Relaxed structures: AgSbO3

One point defect at a time was put into AgSbO3: O vacancy (site 2 of 2); Ag-on-Sb antisite; H interstitial. The perfect cell has 30 atoms. Its lattice was held, and the atoms relaxed.

A neutral O vacancy (site 2 of 2) in AgSbO3 (C2/m), 30-atom cell, relaxed in r2SCAN:
29
Lattice="-0.1577 -4.6002 -5.7006 -0.1577 4.6002 -5.7006 8.0879 4.6002 -0.0296" pbc="T T T"
O 3.463 2.863 -10.289
Ag -0.028 0.051 -9.016
Ag 5.153 4.631 -8.114
Ag 2.165 -0.636 -7.122
O 6.88 1.752 -6.927
O 4.194 2.882 -6.87
O 1.917 4.623 -6.868
O 7.246 4.693 -6.883
O 4.534 -0.01 -6.846
O 1.516 1.692 -6.8
O 6.906 7.515 -6.824
Sb -0.142 -1.526 -5.806
Sb 5.243 1.587 -5.786
Sb 2.552 3.055 -5.749
Sb 2.583 6.146 -5.697
Sb 7.928 6.204 -5.728
Sb 5.26 7.672 -5.712
O 0.881 -2.848 -4.683
O 5.89 0.053 -4.66
O 6.31 2.894 -4.724
O 0.446 0.033 -4.609
O 3.609 1.774 -4.649
O 0.905 2.898 -4.627
O 3.152 4.602 -4.615
O 6.294 6.39 -4.606
Ag 2.652 0.048 -3.409
Ag 5.244 4.59 -3.444
Ag 7.916 4.577 -2.456
O 4.409 1.738 -1.11

A neutral O vacancy (site 2 of 2) in AgSbO3 (C2/m), 30-atom cell, relaxed in PBEsol:
29
Lattice="-0.1896 -4.6308 -5.6261 -0.1896 4.6308 -5.6261 8.0922 4.6308 0.0159" pbc="T T T"
Sb 5.034 3.096 -11.237
O 3.385 2.881 -10.109
Ag -0.019 0.037 -8.872
Ag 5.103 4.67 -7.964
Ag 2.143 -0.612 -6.939
O 4.485 -0.013 -6.762
O 6.866 1.758 -6.826
O 4.174 2.901 -6.792
O 1.88 4.653 -6.798
O 7.199 4.731 -6.776
O 1.492 1.686 -6.719
O 6.882 7.568 -6.722
Sb -0.17 -1.533 -5.736
Sb 5.214 1.596 -5.688
Sb 2.522 3.076 -5.668
Sb 2.555 6.175 -5.604
Sb 7.894 6.247 -5.604
O 0.838 -2.887 -4.6
O 5.859 0.054 -4.55
O 6.273 2.914 -4.61
O 0.41 0.038 -4.513
O 3.57 1.787 -4.549
O 0.863 2.93 -4.543
O 3.136 4.626 -4.52
O 6.245 6.432 -4.487
Ag 2.652 0.054 -3.373
Ag 5.248 4.613 -3.4
Ag 7.886 4.61 -2.367
O 4.409 1.755 -1.108

A neutral O vacancy (site 2 of 2) in AgSbO3 (C2/m), 30-atom cell, relaxed in r2SCAN+D4:
29
Lattice="-0.1324 -4.5883 -5.6513 -0.1324 4.5883 -5.6513 8.0745 4.5883 -0.0648" pbc="T T T"
Sb 2.473 1.54 -11.286
Sb 5.143 3.066 -11.335
O 3.516 2.857 -10.194
Ag -0.007 0.05 -8.952
Ag 5.161 4.623 -8.066
Ag 2.187 -0.647 -7.121
O 6.887 1.746 -6.92
O 7.246 4.685 -6.867
O 4.539 -0.009 -6.81
O 1.534 1.693 -6.761
O 4.204 2.88 -6.834
O 1.931 4.616 -6.805
O 6.909 7.495 -6.808
Sb -0.106 -1.523 -5.777
Sb 5.263 1.587 -5.763
Sb 2.572 3.043 -5.703
Sb 7.939 6.188 -5.718
O 6.341 2.887 -4.713
O 0.909 -2.834 -4.63
O 0.482 0.031 -4.577
O 5.921 0.056 -4.644
O 3.64 1.771 -4.61
O 0.932 2.883 -4.575
O 3.172 4.584 -4.559
O 6.314 6.373 -4.586
Ag 2.654 0.054 -3.392
Ag 5.274 4.569 -3.437
Ag 7.926 4.56 -2.468
O 4.385 1.736 -1.121

A neutral Ag-on-Sb antisite in AgSbO3 (C2/m), 30-atom cell, relaxed in r2SCAN:
{"group": "C2", "cell": {"a": 11.406, "b": 9.2, "c": 9.784, "beta": 124.27}, "sites": [["Ag", "2b", 0, 0.0018, 0.5], ["Ag", "4c", 0.0372, 0.8392, 0.1693], ["Ag", "4c", 0.128, 0.3276, 0.161], ["Ag", "4c", 0.2129, 0.3352, 0.5109], ["O", "4c", 0.0058, 0.6445, 0.7079], ["O", "4c", 0.0146, 0.0153, 0.7159], ["O", "4c", 0.0305, 0.3323, 0.7624], ["O", "4c", 0.1412, 0.8291, 0.5791], ["O", "4c", 0.1562, 0.1558, 0.6211], ["O", "4c", 0.1571, 0.5212, 0.6255], ["O", "4c", 0.1707, 0.5242, 0.0416], ["O", "4c", 0.1755, 0.1421, 0.0403], ["O", "4c", 0.1998, 0.8342, 0.0943], ["Sb", "2b", 0, 0.666, 0.5], ["Sb", "4c", 0.1635, 0.5028, 0.8338], ["Sb", "4c", 0.1668, 0.1626, 0.8304]]}

A neutral Ag-on-Sb antisite in AgSbO3 (C2/m), 30-atom cell, relaxed in PBEsol:
{"group": "C2", "cell": {"a": 11.259, "b": 9.262, "c": 9.692, "beta": 123.44}, "sites": [["Ag", "2b", 0, 0.0016, 0.5], ["Ag", "4c", 0.0363, 0.8404, 0.1698], ["Ag", "4c", 0.1284, 0.3263, 0.1596], ["Ag", "4c", 0.2142, 0.3352, 0.5143], ["O", "4c", 0.0051, 0.6456, 0.7106], ["O", "4c", 0.0138, 0.0146, 0.7169], ["O", "4c", 0.0281, 0.3323, 0.7624], ["O", "4c", 0.1437, 0.8294, 0.5789], ["O", "4c", 0.1561, 0.1568, 0.6178], ["O", "4c", 0.1575, 0.5203, 0.6234], ["O", "4c", 0.1697, 0.5233, 0.0444], ["O", "4c", 0.1746, 0.1424, 0.0419], ["O", "4c", 0.1977, 0.8342, 0.0941], ["Sb", "2b", 0, 0.6667, 0.5], ["Sb", "4c", 0.1631, 0.5026, 0.8341], ["Sb", "4c", 0.1666, 0.1624, 0.8294]]}

A neutral Ag-on-Sb antisite in AgSbO3 (C2/m), 30-atom cell, relaxed in r2SCAN+D4:
{"group": "C2", "cell": {"a": 11.306, "b": 9.177, "c": 9.785, "beta": 124.4}, "sites": [["Ag", "2b", 0, 0.002, 0.5], ["Ag", "4c", 0.038, 0.8391, 0.17], ["Ag", "4c", 0.1279, 0.3271, 0.1603], ["Ag", "4c", 0.2124, 0.3357, 0.5104], ["O", "4c", 0.0039, 0.6445, 0.7064], ["O", "4c", 0.0131, 0.015, 0.7148], ["O", "4c", 0.0289, 0.3322, 0.7603], ["O", "4c", 0.1426, 0.8294, 0.5811], ["O", "4c", 0.158, 0.1558, 0.6225], ["O", "4c", 0.1586, 0.5214, 0.6269], ["O", "4c", 0.1688, 0.5243, 0.0402], ["O", "4c", 0.174, 0.142, 0.0389], ["O", "4c", 0.1987, 0.8343, 0.0921], ["Sb", "2b", 0, 0.666, 0.5], ["Sb", "4c", 0.1632, 0.503, 0.8337], ["Sb", "4c", 0.1668, 0.1623, 0.8302]]}

A neutral H interstitial in AgSbO3 (C2/m), 30-atom cell, relaxed in r2SCAN:
31
Lattice="-0.1577 -4.6002 -5.7006 -0.1577 4.6002 -5.7006 8.0879 4.6002 -0.0296" pbc="T T T"
O 3.446 2.837 -10.37
Ag -0.235 -0.036 -9.118
Ag 2.388 -0.002 -8.108
Ag 5.122 4.548 -8.107
O 6.865 7.43 -6.975
O 1.514 -1.76 -6.871
O 4.573 -0.001 -6.885
O 1.516 1.743 -6.864
O 1.898 4.592 -6.857
O 7.284 4.584 -6.865
O 6.844 1.81 -6.751
O 4.216 2.876 -6.802
Sb -0.149 1.576 -5.787
Sb -0.082 -1.53 -5.737
Sb 5.17 1.517 -5.733
Sb 2.527 3.044 -5.734
O 5.865 -0.017 -4.67
O 0.859 2.873 -4.663
O 6.299 6.38 -4.705
O 0.894 -2.846 -4.627
O 0.465 0.029 -4.619
O 3.549 1.73 -4.617
O 3.175 4.597 -4.635
O 6.271 2.853 -4.464
H 6.48 2.513 -3.569
Ag 2.629 -0.061 -3.416
Ag 5.264 4.974 -3.353
Ag 7.978 4.726 -2.359
O 4.35 1.716 -1.192
Sb 2.711 1.541 -0.058
Sb 5.387 3.024 -0.118

A neutral H interstitial in AgSbO3 (C2/m), 30-atom cell, relaxed in PBEsol:
31
Lattice="-0.1896 -4.6308 -5.6261 -0.1896 4.6308 -5.6261 8.0922 4.6308 0.0159" pbc="T T T"
O 3.371 2.859 -10.192
Ag -0.275 -0.025 -9.012
Ag 2.334 0.001 -7.975
Ag 5.068 4.589 -7.964
O 6.836 7.47 -6.894
O 1.493 -1.766 -6.793
O 4.532 0.003 -6.788
O 1.497 1.755 -6.797
O 1.859 4.625 -6.783
O 7.248 4.61 -6.758
O 4.206 2.904 -6.706
O 6.831 1.814 -6.645
Sb -0.116 -1.537 -5.656
Sb -0.181 1.584 -5.722
Sb 5.145 1.527 -5.621
Sb 2.498 3.067 -5.648
O 5.846 -0.023 -4.556
O 0.809 2.9 -4.585
O 6.259 6.421 -4.593
O 0.852 -2.869 -4.533
O 0.439 0.035 -4.533
O 3.506 1.74 -4.511
O 3.152 4.628 -4.535
O 6.24 2.872 -4.332
Ag 2.623 -0.058 -3.375
H 6.472 2.52 -3.43
Ag 5.267 4.993 -3.288
Ag 7.958 4.75 -2.267
O 4.358 1.725 -1.182
Sb 5.386 3.046 -0.093
Sb 2.71 1.55 -0.043

A neutral H interstitial in AgSbO3 (C2/m), 30-atom cell, relaxed in r2SCAN+D4:
31
Lattice="-0.1324 -4.5883 -5.6513 -0.1324 4.5883 -5.6513 8.0745 4.5883 -0.0648" pbc="T T T"
O 3.499 2.828 -10.288
Ag -0.191 -0.035 -9.041
Ag 5.147 4.535 -8.06
Ag 2.418 -0.006 -8.046
O 6.87 7.406 -6.969
O 4.578 0 -6.85
O 1.527 -1.758 -6.828
O 1.531 1.74 -6.826
O 4.226 2.866 -6.775
O 1.907 4.581 -6.81
O 7.284 4.57 -6.839
O 6.851 1.808 -6.731
Sb -0.059 -1.527 -5.682
Sb 5.186 1.515 -5.704
Sb -0.124 1.574 -5.741
Sb 2.547 3.034 -5.698
O 5.893 -0.019 -4.657
O 6.322 6.37 -4.686
O 0.925 -2.837 -4.576
O 0.499 0.032 -4.578
O 3.574 1.727 -4.581
O 0.887 2.864 -4.619
O 3.207 4.584 -4.608
O 6.294 2.843 -4.437
H 6.499 2.514 -3.536
Ag 2.644 -0.063 -3.401
Ag 5.276 4.955 -3.357
Ag 7.969 4.722 -2.372
O 4.334 1.713 -1.216
Sb 2.706 1.539 -0.07
Sb 5.378 3.015 -0.147
